Relaxed structures: Zn2SeS

Films of Zn2SeS with (11-20) faces were cut to different thicknesses. Each has the bulk's composition, and bare surfaces. Indices refer to the conventional cell of the ordered crystal (P3m1). The in-plane lattice was held at the bulk's, and all atoms relaxed.

The (11-20) surface of Zn2SeS (P3m1), 3.9 Å film, relaxed in r2SCAN:
16
Lattice="12.8213 0 0 0 6.7603 0 0 0 14.9396" pbc="T T F"
Se 4.141 1.154 6.248
Se 0.898 5.61 6.244
S 10.523 1.054 6.469
S 7.355 5.705 6.471
Zn 6.335 0.853 7.116
Zn 3.093 5.954 7.112
Zn 12.657 0.776 7.159
Zn 9.489 5.936 7.163
Zn 3.093 2.573 7.828
Zn 9.489 2.555 7.777
Zn 6.335 4.233 7.823
Zn 12.657 4.156 7.781
S 7.355 2.325 8.468
S 10.523 4.435 8.471
Se 0.898 2.23 8.695
Se 4.141 4.534 8.692

The (11-20) surface of Zn2SeS (P3m1), 3.9 Å film, relaxed in PBEsol:
16
Lattice="12.7471 0 0 0 6.7185 0 0 0 14.9396" pbc="T T F"
Se 4.117 1.136 6.237
Se 0.894 5.586 6.235
S 10.461 1.041 6.458
S 7.312 5.676 6.459
Zn 6.299 0.855 7.126
Zn 3.075 5.909 7.125
Zn 12.583 0.78 7.17
Zn 9.433 5.891 7.17
Zn 3.075 2.55 7.815
Zn 9.433 2.531 7.769
Zn 12.583 4.139 7.77
Zn 6.299 4.214 7.814
S 7.312 2.317 8.481
S 10.461 4.4 8.481
Se 0.894 2.227 8.704
Se 4.117 4.496 8.703

The (11-20) surface of Zn2SeS (P3m1), 5.8 Å film, relaxed in r2SCAN:
24
Lattice="12.8213 0 0 0 6.7603 0 0 0 16.8791" pbc="T T F"
Se 4.108 1.273 6.283
Se 0.786 5.491 6.28
S 10.412 1.201 6.456
S 7.316 5.555 6.459
Zn 3.038 5.992 6.822
Zn 6.34 0.778 6.902
Zn 12.579 0.777 6.853
Zn 9.468 5.976 6.928
Se 0.869 2.233 8.44
Zn 3.375 2.184 8.44
S 7.322 2.237 8.44
Zn 9.719 2.234 8.44
Se 4.123 4.54 8.44
Zn 6.63 4.524 8.44
S 10.47 4.513 8.44
Zn 0.045 4.573 8.44
Zn 6.34 0.778 9.977
Zn 12.579 0.777 10.026
Zn 9.468 5.976 9.951
Zn 3.038 5.992 10.057
S 10.412 1.201 10.424
S 7.316 5.555 10.42
Se 4.108 1.273 10.596
Se 0.786 5.491 10.599

The (11-20) surface of Zn2SeS (P3m1), 5.8 Å film, relaxed in PBEsol:
24
Lattice="12.7471 0 0 0 6.7185 0 0 0 16.8791" pbc="T T F"
Se 4.084 1.274 6.285
Se 0.781 5.449 6.282
S 10.35 1.201 6.457
S 7.272 5.513 6.46
Zn 3.019 5.962 6.846
Zn 6.302 0.767 6.925
Zn 12.504 0.765 6.878
Zn 9.411 5.945 6.951
Se 0.869 2.23 8.44
Zn 3.358 2.155 8.44
S 7.284 2.232 8.44
Zn 9.664 2.211 8.44
Se 4.104 4.501 8.44
Zn 6.594 4.505 8.44
S 10.414 4.476 8.44
Zn 0.044 4.56 8.44
Zn 9.411 5.945 9.928
Zn 6.302 0.767 9.954
Zn 12.504 0.765 10.001
Zn 3.019 5.962 10.033
S 10.35 1.201 10.422
S 7.272 5.513 10.419
Se 4.084 1.274 10.594
Se 0.781 5.449 10.597

The (11-20) surface of Zn2SeS (P3m1), 7.8 Å film, relaxed in r2SCAN:
32
Lattice="12.8213 0 0 0 6.7603 0 0 0 18.8187" pbc="T T F"
Se 4.106 1.238 6.226
Se 0.786 5.522 6.214
S 10.398 1.165 6.46
S 7.297 5.595 6.474
Zn 12.554 0.753 6.921
Zn 3.015 5.999 6.878
Zn 6.302 0.79 7.001
Zn 9.429 5.981 7.041
Zn 3.301 2.22 8.283
Zn 12.812 4.536 8.283
Zn 9.692 2.253 8.361
Se 4.106 4.53 8.449
Zn 6.587 4.507 8.366
Se 0.831 2.234 8.454
S 7.318 2.253 8.471
S 10.449 4.505 8.474
S 10.449 1.124 10.344
S 7.318 5.634 10.348
Se 4.106 1.15 10.37
Se 0.831 5.614 10.364
Zn 6.587 1.126 10.452
Zn 12.812 1.156 10.536
Zn 3.301 5.601 10.536
Zn 9.692 5.633 10.458
Zn 9.429 2.601 11.778
Zn 6.302 4.17 11.817
Zn 3.015 2.619 11.941
Zn 12.554 4.133 11.898
S 7.297 2.215 12.345
S 10.398 4.546 12.359
Se 0.786 2.141 12.605
Se 4.106 4.618 12.593

The (11-20) surface of Zn2SeS (P3m1), 7.8 Å film, relaxed in PBEsol:
32
Lattice="12.7471 0 0 0 6.7185 0 0 0 18.8187" pbc="T T F"
Se 4.082 1.237 6.231
Se 0.782 5.482 6.22
S 10.335 1.162 6.47
S 7.25 5.556 6.483
Zn 12.477 0.74 6.95
Zn 2.996 5.969 6.907
Zn 6.262 0.782 7.029
Zn 9.369 5.949 7.068
Zn 3.283 2.196 8.289
Zn 12.738 4.518 8.288
Zn 9.639 2.233 8.373
Zn 6.552 4.485 8.379
Se 0.828 2.226 8.465
S 7.28 2.246 8.479
Se 4.086 4.495 8.459
S 10.391 4.471 8.482
S 10.391 1.112 10.337
S 7.28 5.605 10.34
Se 4.086 1.136 10.36
Zn 6.552 1.126 10.44
Se 0.828 5.585 10.354
Zn 9.639 5.592 10.445
Zn 12.738 1.159 10.53
Zn 3.283 5.555 10.529
Zn 9.369 2.59 11.75
Zn 6.262 4.142 11.79
Zn 2.996 2.61 11.912
Zn 12.477 4.099 11.869
S 7.25 2.196 12.336
S 10.335 4.522 12.349
Se 0.782 2.123 12.599
Se 4.082 4.596 12.588

The (11-20) surface of Zn2SeS (P3m1), 9.7 Å film, relaxed in r2SCAN:
40
Lattice="12.8213 0 0 0 6.7603 0 0 0 20.7583" pbc="T T F"
Se 4.095 1.249 6.226
Se 0.759 5.512 6.21
S 10.367 1.176 6.484
S 7.279 5.585 6.501
Zn 2.997 6.003 6.828
Zn 12.53 0.753 6.876
Zn 6.287 0.786 6.995
Zn 9.41 5.983 7.038
Zn 3.299 2.213 8.305
Zn 12.8 4.543 8.304
Se 0.829 2.245 8.38
Zn 9.674 2.245 8.414
Se 4.099 4.521 8.379
Zn 6.577 4.516 8.419
S 7.305 2.262 8.462
S 10.441 4.494 8.459
Zn 6.585 1.117 10.379
S 10.42 1.135 10.379
Zn 12.771 1.146 10.379
Se 4.113 1.15 10.379
Se 0.794 5.608 10.379
Zn 3.251 5.622 10.379
S 7.327 5.625 10.379
Zn 9.694 5.632 10.379
Zn 9.674 2.245 12.344
S 7.305 2.262 12.296
Zn 6.577 4.516 12.339
S 10.441 4.494 12.299
Se 0.829 2.245 12.378
Se 4.099 4.521 12.38
Zn 3.299 2.213 12.453
Zn 12.8 4.543 12.454
Zn 9.41 5.983 13.72
Zn 6.287 0.786 13.763
Zn 12.53 0.753 13.882
Zn 2.997 6.003 13.93
S 10.367 1.176 14.274
S 7.279 5.585 14.258
Se 4.095 1.249 14.532
Se 0.759 5.512 14.548

The (11-20) surface of Zn2SeS (P3m1), 9.7 Å film, relaxed in PBEsol:
40
Lattice="12.7471 0 0 0 6.7185 0 0 0 20.7583" pbc="T T F"
Se 4.072 1.249 6.239
Se 0.755 5.47 6.224
S 10.303 1.174 6.5
S 7.232 5.545 6.516
Zn 12.453 0.738 6.911
Zn 2.977 5.975 6.862
Zn 6.247 0.778 7.031
Zn 9.35 5.951 7.074
Zn 3.281 2.19 8.318
Zn 12.724 4.522 8.315
Se 0.827 2.236 8.394
Zn 9.619 2.227 8.428
Se 4.078 4.487 8.392
Zn 6.541 4.494 8.435
S 7.266 2.254 8.476
S 10.382 4.461 8.474
Se 4.093 1.141 10.379
Zn 6.552 1.11 10.379
S 10.361 1.127 10.379
Zn 12.697 1.141 10.379
Se 0.791 5.574 10.379
Zn 3.233 5.585 10.379
S 7.289 5.592 10.379
Zn 9.641 5.597 10.379
Zn 9.619 2.227 12.33
S 7.266 2.254 12.282
Zn 6.541 4.494 12.323
S 10.382 4.461 12.285
Se 0.827 2.236 12.364
Zn 3.281 2.19 12.44
Se 4.078 4.487 12.367
Zn 12.724 4.522 12.443
Zn 6.247 0.778 13.727
Zn 9.35 5.951 13.684
Zn 12.453 0.738 13.847
Zn 2.977 5.975 13.896
S 7.232 5.545 14.242
S 10.303 1.174 14.258
Se 4.072 1.249 14.519
Se 0.755 5.47 14.534
